Relaxed structures from a DFT study of S on Si's site in MoSi2 (P6222)

They can include metastable forms and reference structures, such as a clean host or a free molecule. Learned potentials proposed many of the starting structures, and made any amorphous part.

A periodic cell (Mo24SSi47, charge -4, atomic moments summing to 1.6 μB), relaxed in r2SCAN:
72
Lattice="0 -7.9397 -6.5772 0 -7.9397 6.5772 -9.1679 0 -6.5772" pbc="T T T"
Si -8.031 -8.597 -10.947
Mo -8.005 -6.009 -10.684
Mo -7.987 -9.926 -8.78
Si -5.702 -8.594 -8.76
Si -8.06 -7.35 -8.697
Mo -5.689 -5.946 -8.725
Si -7.985 -4.601 -8.701
Si -6.846 -13.189 -6.598
Mo -4.583 -11.903 -6.573
Si -6.878 -10.614 -6.576
Si -4.567 -9.236 -6.579
Mo -6.875 -7.955 -6.561
Si -4.553 -6.645 -6.573
Si -6.862 -5.269 -6.567
Mo -4.577 -3.962 -6.559
Si -6.859 -2.667 -6.586
Mo -2.348 -7.982 -6.526
S -8.835 -14.283 -6.322
Si -5.725 -15.226 -4.364
Si -5.772 -12.576 -4.37
Si -8.046 -11.307 -4.39
Si -3.436 -11.26 -4.388
Mo -1.142 -9.953 -4.378
Mo -5.744 -9.926 -4.386
Si -8.036 -8.607 -4.373
Si -3.462 -8.593 -4.377
Si -5.704 -7.295 -4.387
Si -1.109 -7.303 -4.355
Mo -7.998 -5.96 -4.427
Mo -3.424 -5.94 -4.387
Si -5.733 -4.611 -4.383
Si -1.103 -4.633 -4.392
Si -7.995 -3.317 -4.386
Si -3.389 -3.327 -4.387
Mo -5.723 -1.985 -4.391
Mo -1.19 -13.864 -2.325
Si -3.431 -15.208 -2.184
Si -3.429 -12.569 -2.194
Si -1.217 -11.256 -2.221
Si -5.755 -11.248 -2.193
Mo -8.034 -9.948 -2.196
Mo -3.469 -9.907 -2.207
Si -5.724 -8.603 -2.198
Si -1.13 -8.606 -2.188
Si -8.082 -7.281 -2.216
Si -3.458 -7.282 -2.189
Mo -5.717 -5.949 -2.215
Si -8.007 -4.639 -2.245
Si -3.413 -4.625 -2.189
Si -5.749 -3.313 -2.192
Si -1.171 -3.323 -2.184
Mo -3.444 -1.984 -2.201
Mo -1.19 -5.973 -2.135
Mo -0.054 -11.848 -0.149
Si -2.261 -13.227 -0.029
Si -2.289 -10.598 -0.017
Si -0.016 -9.26 -0.002
Si -4.588 -9.242 -0.003
Mo -2.291 -7.964 0.024
Mo -6.828 -7.945 -0.041
Si -0.002 -6.657 0.015
Si -4.585 -6.65 -0.001
Si -2.312 -5.258 0.005
Mo -0.001 -3.966 0.022
Si -2.283 -2.664 -0.001
Si -0.014 -1.279 0.018
Mo -1.143 -9.931 2.208
Si -3.469 -8.584 2.203
Si -1.122 -7.318 2.192
Mo -3.468 -5.942 2.154
Si -1.185 -4.613 2.178
Si -1.095 -8.546 4.447

A periodic cell (Mo54SSi107, charge +2), relaxed in r2SCAN:
162
Lattice="0 0 13.1544 13.7519 0 0 6.876 11.9095 0" pbc="T T T"
Mo 2.256 0.024 0.001
Si 9.167 1.3 0.005
Si 6.875 2.668 -0.001
Si 11.408 2.705 0.001
Mo 9.163 3.97 0.002
Si 6.875 5.266 -0.001
Si 11.459 5.277 0.002
Si 9.167 6.64 0
Si 13.751 6.643 -0.001
Si 13.751 9.241 -0.001
Si 18.33 9.239 0.003
Si 6.874 10.539 -0.001
Si 11.458 10.614 0.001
Mo 14.871 1.962 2.14
Si 3.461 0.644 2.181
Si 8.038 0.65 2.195
Mo 5.727 1.982 2.19
Mo 10.324 1.978 2.198
Si 3.419 3.322 2.197
Si 7.996 3.32 2.194
Si 12.571 3.333 2.211
Si 5.748 4.619 2.192
Si 10.328 4.621 2.194
Si 14.913 4.617 2.182
Mo 3.435 5.952 2.19
Mo 8.018 5.954 2.19
Mo 12.606 5.951 2.187
Si 5.703 7.285 2.193
Si 10.293 7.287 2.19
Si 14.876 7.289 2.191
Si 8.047 8.582 2.191
Si 12.626 8.589 2.189
Si 17.204 8.587 2.195
Mo 10.307 9.926 2.184
Mo 14.9 9.925 2.189
Mo 19.471 9.935 2.188
Si 8.006 11.244 2.204
Si 12.586 11.257 2.19
Si 17.161 11.253 2.192
Si 12.575 0.623 2.282
Si 5.707 0.647 4.38
Si 10.288 0.645 4.394
Si 1.123 0.658 4.376
Mo 3.42 1.981 4.366
Mo 8.021 1.984 4.383
Mo 12.601 1.989 4.395
Si 5.748 3.318 4.382
Si 10.328 3.32 4.392
Si 14.902 3.315 4.372
Si 3.413 4.618 4.383
Si 7.999 4.618 4.385
Si 12.582 4.627 4.391
Mo 14.894 5.949 4.377
Mo 5.726 5.954 4.382
Mo 10.309 5.954 4.382
Si 8.037 7.287 4.385
Si 12.625 7.289 4.383
Si 17.205 7.286 4.385
Si 5.704 8.584 4.385
Si 10.294 8.587 4.381
Si 14.875 8.587 4.384
Mo 8.014 9.924 4.376
Mo 12.603 9.923 4.379
Mo 17.185 9.921 4.387
Si 19.492 11.24 4.41
Si 10.332 11.257 4.38
Si 14.915 11.257 4.386
Mo 6.875 -0.001 6.574
Si 4.582 1.302 6.569
Si 9.168 1.302 6.584
Si 13.751 1.296 6.576
Si 2.29 2.671 6.566
Si 6.874 2.668 6.577
Si 11.459 2.671 6.586
Mo 4.582 3.966 6.568
Mo 9.167 3.966 6.581
Mo 13.751 3.971 6.574
Si 6.875 5.27 6.576
Si 11.459 5.27 6.58
Si 16.043 5.27 6.572
Si 4.582 6.637 6.575
Si 9.168 6.637 6.577
Si 13.751 6.634 6.576
Mo 6.875 7.938 6.575
Mo 11.46 7.936 6.573
Mo 16.041 7.936 6.576
Si 9.169 9.236 6.571
Si 13.751 9.239 6.576
Si 18.333 9.236 6.581
Si 6.875 10.601 6.576
Si 11.46 10.607 6.573
Si 16.041 10.607 6.579
Mo 9.166 11.906 6.567
Mo 18.335 11.906 6.582
Si 8.01 11.24 8.741
Si 3.461 0.645 8.757
Si 8.042 0.647 8.771
Si 12.625 0.658 8.774
Mo 1.148 1.989 8.758
Mo 5.727 1.984 8.77
Mo 10.329 1.981 8.788
Si 3.421 3.32 8.76
Si 8.001 3.318 8.77
Si 12.599 3.315 8.779
Si 5.75 4.618 8.766
Si 10.336 4.618 8.768
Si 14.918 4.627 8.76
Mo 12.607 5.949 8.776
Mo 3.44 5.954 8.771
Mo 8.023 5.954 8.771
Si 5.712 7.287 8.766
Si 10.297 7.286 8.767
Si 14.877 7.289 8.769
Si 8.045 8.584 8.767
Si 12.626 8.587 8.768
Si 17.207 8.587 8.77
Mo 5.736 9.924 8.778
Mo 10.316 9.921 8.766
Mo 14.898 9.923 8.774
Si 12.586 11.257 8.766
Si 17.17 11.257 8.771
Si 1.174 0.623 10.869
Si 14.93 3.334 10.94
Si 19.495 11.244 10.948
Si 5.711 0.65 10.956
Si 10.289 0.643 10.971
Mo 3.425 1.979 10.955
Mo 8.023 1.983 10.963
Mo 12.631 1.963 11.011
Si 5.754 3.32 10.957
Si 10.331 3.322 10.955
Si 3.421 4.621 10.958
Si 8.001 4.619 10.96
Si 12.588 4.617 10.969
Mo 5.731 5.955 10.963
Mo 10.314 5.952 10.963
Mo 14.896 5.952 10.965
Si 8.046 7.286 10.959
Si 12.626 7.289 10.96
Si 17.209 7.287 10.962
Si 5.702 8.582 10.961
Si 10.297 8.588 10.957
Si 14.875 8.589 10.963
Mo 8.031 9.935 10.965
Mo 12.601 9.926 10.964
Mo 17.194 9.926 10.968
Si 10.341 11.254 10.96
Si 14.916 11.258 10.961
Si 4.583 1.3 13.147
Mo 4.586 3.97 13.147
Si 16.043 5.277 13.15
Si 9.172 9.239 13.149
Mo 6.875 0.002 13.152
Mo 11.493 0.024 13.15
S 13.754 1.287 13.153
Si 2.341 2.706 13.15
Mo 13.751 3.946 13.152
Si 4.582 6.64 13.152
Mo 6.875 7.95 13.152
Mo 11.459 7.941 13.151
Mo 16.043 7.941 13.153
Si 16.044 10.614 13.152

A periodic cell (Mo54SSi107), relaxed in r2SCAN:
162
Lattice="0 0 13.1544 13.7519 0 0 6.876 11.9095 0" pbc="T T T"
Mo 2.256 0.018 -0.001
Si 4.573 1.306 0.003
Si 9.177 1.301 0.005
Si 2.284 2.7 0.017
Si 6.877 2.671 0.001
Si 11.452 2.723 0.016
Mo 9.17 3.973 0.001
Si 6.876 5.271 0
Si 11.464 5.291 0.006
Si 16.042 5.288 0
Si 9.17 6.636 0.001
Si 13.753 9.237 0
Si 11.458 10.619 0.004
Si 3.454 0.665 2.211
Si 8.048 0.653 2.192
Si 12.632 0.655 2.246
Mo 5.732 1.987 2.189
Mo 10.323 1.991 2.193
Si 3.422 3.335 2.204
Si 8.004 3.326 2.193
Si 12.619 3.296 2.188
Si 5.752 4.622 2.193
Si 10.348 4.621 2.198
Si 14.928 4.628 2.199
Mo 3.448 5.969 2.193
Mo 8.023 5.958 2.194
Mo 12.601 5.967 2.212
Si 5.712 7.287 2.191
Si 10.296 7.292 2.193
Si 14.876 7.293 2.188
Si 8.044 8.592 2.189
Si 12.627 8.591 2.192
Si 17.211 8.594 2.191
Mo 5.726 9.913 2.178
Mo 10.309 9.937 2.181
Mo 14.902 9.931 2.192
Si 7.98 11.281 2.19
Si 12.586 11.266 2.193
Si 17.18 11.264 2.183
Mo 1.178 2.019 2.269
Si 1.124 0.651 4.391
Si 5.714 0.656 4.386
Si 10.297 0.652 4.388
Mo 3.46 1.997 4.401
Mo 8.026 1.988 4.383
Mo 12.594 1.99 4.412
Si 5.754 3.322 4.386
Si 10.336 3.323 4.389
Si 14.937 3.328 4.39
Si 3.426 4.63 4.386
Si 8.007 4.623 4.385
Si 12.589 4.615 4.379
Mo 5.736 5.958 4.385
Mo 10.312 5.959 4.39
Mo 14.905 5.964 4.389
Si 8.046 7.293 4.383
Si 12.63 7.295 4.387
Si 17.213 7.295 4.383
Si 5.714 8.59 4.38
Si 10.298 8.596 4.379
Si 14.88 8.593 4.381
Mo 8.023 9.931 4.376
Mo 12.607 9.931 4.382
Mo 17.191 9.929 4.385
Si 10.338 11.265 4.383
Si 14.921 11.263 4.383
Si 19.494 11.256 4.383
Mo 6.883 0.002 6.577
Si 4.592 1.302 6.578
Si 9.174 1.304 6.58
Si 13.756 1.296 6.576
Si 2.298 2.676 6.573
Si 6.881 2.67 6.578
Si 11.463 2.672 6.584
Mo 4.592 3.972 6.579
Mo 9.171 3.968 6.582
Mo 13.758 3.974 6.579
Si 6.88 5.27 6.576
Si 11.466 5.271 6.575
Si 16.049 5.274 6.577
Si 4.588 6.639 6.573
Si 9.171 6.641 6.576
Si 13.754 6.64 6.576
Mo 6.88 7.941 6.571
Mo 11.462 7.944 6.575
Mo 16.047 7.944 6.575
Si 9.171 9.241 6.57
Si 13.755 9.243 6.575
Si 18.336 9.238 6.572
Si 6.874 10.605 6.563
Si 11.465 10.611 6.575
Si 16.046 10.609 6.576
Mo 9.172 11.908 6.573
Mo 18.338 11.903 6.582
Si 8.005 11.237 8.733
Si 3.463 0.648 8.764
Si 8.046 0.649 8.772
Si 12.631 0.652 8.766
Mo 1.15 1.983 8.764
Mo 5.734 1.983 8.775
Mo 10.328 1.982 8.783
Si 3.425 3.324 8.767
Si 8.007 3.318 8.771
Si 12.603 3.318 8.773
Si 5.755 4.618 8.767
Si 10.341 4.62 8.769
Si 14.926 4.622 8.766
Mo 3.448 5.955 8.762
Mo 8.027 5.952 8.768
Mo 12.608 5.955 8.772
Si 5.714 7.284 8.76
Si 10.3 7.288 8.765
Si 14.882 7.296 8.761
Si 8.047 8.58 8.762
Si 12.629 8.591 8.768
Si 17.214 8.585 8.764
Mo 5.735 9.916 8.76
Mo 10.318 9.924 8.769
Mo 14.899 9.928 8.771
Si 12.591 11.26 8.769
Si 17.173 11.256 8.765
Si 1.175 0.608 10.871
Mo 14.915 5.971 10.935
Si 19.499 11.219 10.93
Si 10.283 0.64 10.963
Si 5.709 0.653 10.963
Mo 3.432 1.984 10.957
Mo 8.027 1.984 10.965
Mo 12.609 1.969 10.988
Si 5.753 3.322 10.962
Si 10.341 3.321 10.964
Si 14.93 3.337 10.966
Si 3.418 4.624 10.961
Si 8.004 4.619 10.964
Si 12.587 4.635 10.961
Mo 5.733 5.952 10.955
Mo 10.314 5.957 10.959
Si 8.048 7.281 10.957
Si 12.635 7.294 10.964
Si 17.208 7.285 10.955
Si 5.706 8.572 10.954
Si 10.298 8.586 10.957
Si 14.878 8.588 10.958
Mo 8.019 9.921 10.954
Mo 12.603 9.928 10.963
Mo 17.193 9.922 10.957
Si 10.343 11.256 10.965
Si 14.915 11.257 10.962
S 13.707 1.136 12.985
Mo 13.747 4.044 13.143
Mo 6.877 7.923 13.146
Mo 16.045 7.944 13.148
Si 9.17 9.236 13.149
Si 18.332 9.23 13.149
Mo 18.361 11.9 13.129
Mo 6.877 0.003 13.151
Mo 4.583 3.971 13.15
Si 4.583 6.636 13.151
Si 13.754 6.615 13.15
Mo 11.459 7.944 13.152
Si 6.877 10.529 13.15
Si 16.043 10.61 13.151

A periodic cell (Mo54SSi107, charge -2), relaxed in r2SCAN:
162
Lattice="0 0 13.1544 13.7519 0 0 6.876 11.9095 0" pbc="T T T"
Mo 6.886 -0.001 0.001
Si 4.581 1.304 0.009
Si 2.293 2.653 0.033
Si 6.88 2.668 0
Si 11.435 2.706 0.009
Mo 4.588 3.966 0.006
Mo 9.17 3.974 0
Si 6.88 5.266 0.002
Si 11.479 5.28 0.014
Si 16.05 5.27 0.018
Si 4.588 6.639 0.001
Si 9.177 6.639 0.002
Si 13.767 6.633 0.007
Mo 6.885 7.933 -0.001
Mo 11.47 7.939 0.004
Si 13.755 9.239 0.003
Mo 13.79 3.997 0.123
Si 7.985 11.311 2.143
Si 3.443 0.671 2.202
Si 8.049 0.653 2.192
Si 12.642 0.666 2.238
Mo 5.747 1.99 2.195
Mo 10.316 1.99 2.199
Si 3.43 3.328 2.214
Si 8.004 3.326 2.195
Si 12.599 3.305 2.248
Si 5.755 4.621 2.196
Si 10.34 4.621 2.199
Si 14.947 4.631 2.227
Mo 3.457 5.971 2.2
Mo 8.025 5.958 2.191
Mo 12.601 5.971 2.218
Si 5.721 7.293 2.19
Si 10.302 7.293 2.196
Si 14.886 7.297 2.197
Si 8.055 8.604 2.181
Si 12.63 8.593 2.197
Si 17.222 8.599 2.187
Mo 5.732 9.925 2.177
Mo 10.325 9.926 2.201
Mo 14.912 9.93 2.189
Si 12.585 11.266 2.189
Si 17.193 11.261 2.178
Mo 1.186 2.027 2.315
Si 1.12 0.636 4.391
Si 5.715 0.655 4.387
Si 10.297 0.65 4.387
Mo 3.47 1.995 4.415
Mo 8.025 1.986 4.387
Mo 12.585 1.986 4.431
Si 5.75 3.32 4.391
Si 10.333 3.326 4.394
Si 14.945 3.331 4.408
Si 3.433 4.631 4.397
Si 8.003 4.625 4.385
Si 12.586 4.622 4.393
Mo 5.735 5.958 4.384
Mo 10.31 5.957 4.388
Mo 14.911 5.966 4.394
Si 8.045 7.296 4.378
Si 12.633 7.297 4.39
Si 17.216 7.297 4.388
Si 5.717 8.594 4.376
Si 10.296 8.592 4.38
Si 14.884 8.596 4.386
Mo 8.02 9.926 4.366
Mo 12.615 9.928 4.385
Mo 17.19 9.923 4.381
Si 10.343 11.267 4.376
Si 14.921 11.26 4.382
Si 19.499 11.257 4.381
Si 4.593 1.293 6.583
Si 9.162 1.293 6.572
Si 13.759 1.282 6.577
Si 2.301 2.671 6.581
Si 6.877 2.671 6.577
Si 11.451 2.672 6.579
Mo 4.593 3.978 6.593
Mo 9.163 3.981 6.571
Mo 13.756 3.978 6.58
Si 6.876 5.27 6.577
Si 11.459 5.273 6.578
Si 16.047 5.273 6.588
Si 4.586 6.636 6.578
Si 9.168 6.637 6.573
Si 13.754 6.637 6.583
Mo 6.881 7.934 6.572
Mo 11.464 7.938 6.574
Mo 16.047 7.941 6.583
Si 9.172 9.241 6.566
Si 13.754 9.238 6.579
Si 18.334 9.233 6.568
Si 6.88 10.598 6.567
Si 11.463 10.606 6.573
Si 16.042 10.603 6.574
Mo 9.175 11.894 6.567
Mo 13.757 11.903 6.577
Mo 18.332 11.891 6.577
Si 12.631 0.61 8.733
Mo 1.168 1.969 8.741
Mo 10.278 1.992 8.742
Si 12.574 3.326 8.744
Mo 5.726 9.901 8.75
Si 3.458 0.645 8.771
Si 8.039 0.646 8.765
Mo 5.737 1.977 8.769
Si 3.418 3.313 8.776
Si 8.004 3.314 8.764
Si 5.753 4.615 8.775
Si 10.33 4.619 8.769
Si 14.924 4.601 8.78
Mo 8.026 5.947 8.769
Mo 12.606 5.949 8.774
Mo 3.444 5.951 8.772
Si 5.714 7.279 8.766
Si 10.302 7.28 8.77
Si 14.883 7.28 8.774
Si 8.05 8.571 8.757
Si 12.63 8.58 8.773
Si 17.215 8.581 8.768
Mo 10.329 9.913 8.765
Mo 14.904 9.917 8.771
Si 8.012 11.24 8.76
Si 17.171 11.249 8.757
Si 12.591 11.253 8.771
Mo 12.588 1.907 10.807
Si 1.128 0.614 10.935
Si 10.274 0.638 10.918
Si 10.349 3.315 10.949
Mo 8.019 9.875 10.934
Si 19.538 11.223 10.931
Si 5.706 0.646 10.969
Mo 3.444 1.993 10.959
Mo 8.018 1.983 10.961
Si 5.745 3.314 10.963
Si 14.89 3.307 10.981
Si 3.405 4.611 10.973
Si 8.006 4.613 10.959
Si 12.607 4.583 10.985
Mo 5.735 5.949 10.966
Mo 10.32 5.948 10.966
Mo 14.902 5.947 10.954
Si 8.051 7.277 10.958
Si 12.632 7.271 10.972
Si 17.216 7.285 10.961
Si 5.721 8.582 10.954
Si 10.301 8.577 10.961
Si 14.878 8.581 10.963
Mo 12.615 9.918 10.96
Mo 17.197 9.926 10.968
Si 10.341 11.247 10.957
Si 14.913 11.255 10.958
S 13.484 1.494 12.97
Mo 11.473 0.047 13.11
Si 9.172 1.306 13.148
Mo 16.05 7.941 13.149
Si 9.184 9.243 13.142
Si 18.349 9.241 13.15
Si 6.906 10.598 13.133
Si 16.042 10.617 13.146
Mo 9.232 11.883 13.124
Si 11.446 10.623 13.151

A periodic cell (Mo54SSi107, charge -4), relaxed in r2SCAN:
162
Lattice="0 0 13.1544 13.7519 0 0 6.876 11.9095 0" pbc="T T T"
Si 4.578 1.289 -0.001
Si 6.875 2.663 0
Mo 4.591 3.976 0.007
Si 6.876 5.267 0.001
Si 16.022 5.273 0
Mo 6.873 7.939 0.004
Mo 11.46 7.94 0.003
Si 18.336 9.247 0.005
Si 6.876 10.623 0.007
Si 16.067 10.621 0.007
Mo 18.283 11.88 0.034
S 14.192 1.647 0.279
Si 8.048 0.648 2.182
Si 12.654 0.648 2.211
Si 3.391 0.671 2.165
Mo 5.728 1.987 2.189
Mo 10.317 1.997 2.195
Si 3.375 3.289 2.203
Si 8.008 3.316 2.187
Si 12.649 3.303 2.19
Si 5.739 4.61 2.195
Si 10.359 4.61 2.182
Si 14.884 4.578 2.194
Mo 8.023 5.948 2.189
Mo 3.439 5.954 2.191
Mo 12.607 5.951 2.2
Si 5.712 7.284 2.193
Si 10.288 7.291 2.192
Si 14.878 7.272 2.183
Si 8.042 8.603 2.187
Si 12.631 8.587 2.19
Si 17.212 8.585 2.187
Mo 5.75 9.89 2.207
Mo 10.312 9.921 2.214
Mo 14.894 9.921 2.195
Si 8.027 11.262 2.207
Si 12.568 11.266 2.184
Si 17.174 11.261 2.201
Mo 1.152 1.96 2.534
Si 5.706 0.654 4.382
Si 10.302 0.657 4.389
Mo 3.476 2.004 4.446
Mo 8.016 1.983 4.378
Si 5.739 3.314 4.39
Si 10.335 3.314 4.382
Si 3.426 4.625 4.383
Si 7.998 4.617 4.376
Si 12.576 4.603 4.38
Mo 5.726 5.953 4.383
Mo 10.311 5.957 4.379
Mo 14.899 5.972 4.392
Si 8.039 7.284 4.378
Si 12.624 7.287 4.378
Si 17.207 7.289 4.382
Si 5.707 8.582 4.39
Si 10.291 8.591 4.381
Si 14.876 8.59 4.379
Mo 8.019 9.899 4.407
Mo 12.607 9.924 4.381
Mo 17.181 9.919 4.384
Si 19.486 11.246 4.385
Si 10.335 11.279 4.378
Si 14.914 11.259 4.378
Si 1.099 0.585 4.48
Mo 12.551 1.966 4.46
Si 14.928 3.368 4.471
Si 4.599 1.292 6.581
Si 9.159 1.291 6.568
Si 13.735 1.288 6.598
Si 2.305 2.677 6.593
Si 6.878 2.675 6.571
Si 11.44 2.678 6.583
Mo 4.592 3.989 6.59
Mo 9.159 3.979 6.564
Mo 13.745 3.992 6.591
Si 6.875 5.271 6.575
Si 11.455 5.278 6.567
Si 16.05 5.281 6.579
Si 4.587 6.64 6.579
Si 9.165 6.636 6.57
Si 13.751 6.645 6.574
Mo 6.873 7.932 6.579
Mo 11.458 7.94 6.567
Mo 16.044 7.943 6.577
Si 9.169 9.233 6.579
Si 13.753 9.242 6.57
Si 18.333 9.243 6.583
Si 6.869 10.597 6.587
Si 11.461 10.604 6.567
Si 16.043 10.609 6.578
Mo 9.174 11.888 6.594
Mo 13.754 11.901 6.57
Mo 18.323 11.884 6.594
Mo 1.161 1.984 8.732
Mo 10.28 1.998 8.74
Si 12.558 3.329 8.75
Si 3.466 0.648 8.762
Si 12.626 0.628 8.769
Si 8.04 0.655 8.764
Mo 5.743 1.982 8.755
Si 3.424 3.331 8.763
Si 8.002 3.318 8.764
Si 5.757 4.625 8.77
Si 10.319 4.628 8.762
Si 14.923 4.627 8.764
Mo 3.447 5.962 8.763
Mo 8.019 5.955 8.767
Mo 12.593 5.97 8.76
Si 5.707 7.295 8.775
Si 10.292 7.293 8.763
Si 14.878 7.301 8.763
Si 8.038 8.584 8.766
Si 12.625 8.594 8.763
Si 17.213 8.594 8.771
Mo 10.324 9.918 8.761
Mo 14.897 9.929 8.765
Mo 19.475 9.924 8.773
Si 7.997 11.26 8.779
Si 12.594 11.257 8.762
Si 17.164 11.262 8.777
Mo 12.569 2.014 10.846
Si 1.089 0.654 10.93
Mo 3.462 1.998 10.926
Si 14.915 3.308 10.898
Si 12.556 4.634 10.918
Mo 14.919 5.982 10.929
Mo 7.994 9.888 10.931
Si 10.341 11.243 10.925
Si 5.717 0.65 10.958
Si 10.316 0.665 10.955
Mo 8.013 1.988 10.958
Si 5.743 3.317 10.959
Si 10.329 3.32 10.952
Si 3.423 4.627 10.957
Si 8 4.619 10.961
Mo 5.729 5.954 10.962
Mo 10.296 5.966 10.953
Si 8.031 7.291 10.96
Si 12.626 7.298 10.954
Si 17.207 7.295 10.957
Si 5.713 8.606 10.965
Si 10.284 8.588 10.957
Si 14.884 8.594 10.956
Mo 12.616 9.922 10.953
Mo 17.181 9.925 10.954
Si 14.927 11.264 10.965
Si 19.525 11.307 11.02
Mo 13.714 4.027 12.993
Mo 9.235 11.86 13.009
Si 9.181 1.308 13.148
Si 11.508 2.64 13.134
Si 2.346 2.691 13.112
Mo 9.17 3.965 13.148
Si 11.463 5.267 13.133
Si 13.745 6.64 13.141
Si 9.177 9.254 13.139
Si 11.446 10.602 13.141
Mo 13.75 11.908 13.15
Si 4.582 6.642 13.153
Si 9.167 6.641 13.153
Mo 16.041 7.938 13.151
Si 13.753 9.245 13.151

A periodic cell (Mo54SSi107, charge +1, atomic moments summing to 0.8 μB), relaxed in r2SCAN:
162
Lattice="0 0 13.1544 13.7519 0 0 6.876 11.9095 0" pbc="T T T"
Si 9.167 1.299 0.003
Si 11.415 2.692 0.004
Mo 9.165 3.969 0
Si 11.46 5.271 0.001
Si 9.168 6.638 -0.001
Si 18.332 9.238 0.003
Si 6.874 10.549 -0.001
Si 11.457 10.614 -0.001
Si 16.049 10.615 -0.001
Si 3.464 0.644 2.188
Si 8.04 0.647 2.194
Mo 5.73 1.982 2.189
Mo 10.315 1.982 2.2
Mo 14.891 1.977 2.176
Si 3.419 3.323 2.196
Si 7.999 3.318 2.194
Si 12.575 3.323 2.209
Si 5.75 4.618 2.191
Si 10.331 4.619 2.194
Si 14.919 4.615 2.184
Mo 3.438 5.953 2.189
Mo 8.02 5.953 2.191
Mo 12.607 5.95 2.186
Si 5.707 7.284 2.192
Si 10.293 7.287 2.189
Si 14.878 7.288 2.19
Si 8.045 8.585 2.19
Si 12.627 8.588 2.188
Si 17.208 8.587 2.193
Mo 5.726 9.918 2.192
Mo 10.308 9.927 2.184
Mo 14.899 9.924 2.191
Si 7.993 11.25 2.193
Si 12.587 11.257 2.189
Si 17.165 11.253 2.192
Si 12.588 0.625 2.264
Si 5.709 0.646 4.38
Si 10.289 0.644 4.392
Si 1.122 0.652 4.378
Mo 3.43 1.982 4.373
Mo 8.021 1.982 4.385
Mo 12.598 1.985 4.399
Si 5.749 3.316 4.382
Si 10.33 3.32 4.391
Si 14.908 3.313 4.374
Si 3.416 4.618 4.382
Si 8.001 4.617 4.385
Si 12.584 4.623 4.388
Mo 5.728 5.951 4.383
Mo 10.311 5.954 4.383
Mo 14.896 5.95 4.378
Si 8.04 7.287 4.384
Si 12.626 7.287 4.382
Si 17.207 7.286 4.383
Si 5.707 8.582 4.385
Si 10.295 8.587 4.38
Si 14.876 8.586 4.383
Mo 8.019 9.924 4.379
Mo 12.603 9.922 4.38
Mo 17.185 9.92 4.387
Si 19.495 11.243 4.401
Si 10.332 11.255 4.381
Si 14.916 11.256 4.385
Si 4.584 1.299 6.57
Si 9.169 1.299 6.582
Si 13.752 1.292 6.575
Si 2.292 2.669 6.566
Si 6.876 2.667 6.576
Si 11.46 2.669 6.585
Mo 4.584 3.966 6.569
Mo 9.169 3.966 6.578
Mo 13.752 3.969 6.574
Si 6.876 5.268 6.575
Si 11.46 5.268 6.579
Si 16.044 5.269 6.572
Si 4.583 6.636 6.575
Si 9.169 6.636 6.576
Si 13.752 6.633 6.576
Mo 6.876 7.937 6.574
Mo 11.461 7.935 6.573
Mo 16.043 7.935 6.575
Si 9.17 9.235 6.572
Si 13.752 9.237 6.575
Si 18.335 9.235 6.579
Si 6.875 10.601 6.574
Si 11.461 10.606 6.573
Si 16.043 10.606 6.578
Mo 9.168 11.903 6.567
Mo 13.752 11.906 6.574
Mo 18.336 11.903 6.581
Si 8.009 11.241 8.745
Si 3.462 0.644 8.758
Si 8.043 0.645 8.77
Si 12.63 0.651 8.773
Mo 1.154 1.985 8.754
Mo 5.732 1.982 8.767
Mo 10.324 1.98 8.781
Si 3.423 3.32 8.759
Si 8.003 3.316 8.769
Si 12.598 3.312 8.777
Si 5.752 4.617 8.765
Si 10.337 4.617 8.768
Si 14.92 4.624 8.761
Mo 12.608 5.949 8.774
Mo 3.442 5.953 8.768
Mo 8.025 5.951 8.769
Si 5.713 7.287 8.766
Si 10.297 7.285 8.766
Si 14.878 7.288 8.768
Si 8.045 8.582 8.765
Si 12.627 8.586 8.767
Si 17.209 8.586 8.769
Mo 5.734 9.924 8.773
Mo 10.318 9.92 8.764
Mo 14.899 9.922 8.771
Si 12.588 11.256 8.765
Si 17.172 11.255 8.77
Si 1.167 0.622 10.88
Si 14.932 3.328 10.939
Si 5.712 0.648 10.956
Si 10.287 0.642 10.964
Mo 3.436 1.981 10.951
Mo 8.021 1.982 10.962
Mo 12.615 1.975 10.981
Si 5.754 3.318 10.956
Si 10.335 3.322 10.955
Si 3.422 4.62 10.956
Si 8.002 4.617 10.959
Si 12.585 4.616 10.967
Mo 5.732 5.952 10.96
Mo 10.315 5.952 10.962
Mo 14.898 5.952 10.964
Si 8.046 7.283 10.958
Si 12.626 7.288 10.96
Si 17.211 7.287 10.96
Si 5.705 8.583 10.96
Si 10.296 8.586 10.957
Si 14.877 8.588 10.961
Mo 8.026 9.92 10.959
Mo 12.603 9.924 10.961
Mo 17.193 9.925 10.965
Si 19.508 11.248 10.96
Si 10.339 11.252 10.959
Si 14.917 11.256 10.961
Si 4.585 1.3 13.148
S 13.769 1.32 13.142
Si 2.338 2.696 13.148
Mo 13.753 3.944 13.15
Mo 4.588 3.97 13.149
Si 16.044 5.273 13.149
Si 9.171 9.237 13.147
Mo 2.274 0.021 13.153
Mo 6.875 0 13.151
Mo 11.47 0.013 13.152
Si 6.876 2.668 13.153
Si 6.876 5.267 13.152
Si 4.584 6.638 13.152
Si 13.752 6.642 13.152
Mo 6.876 7.94 13.151
Mo 11.46 7.94 13.153
Mo 16.044 7.94 13.15
Si 13.752 9.24 13.153
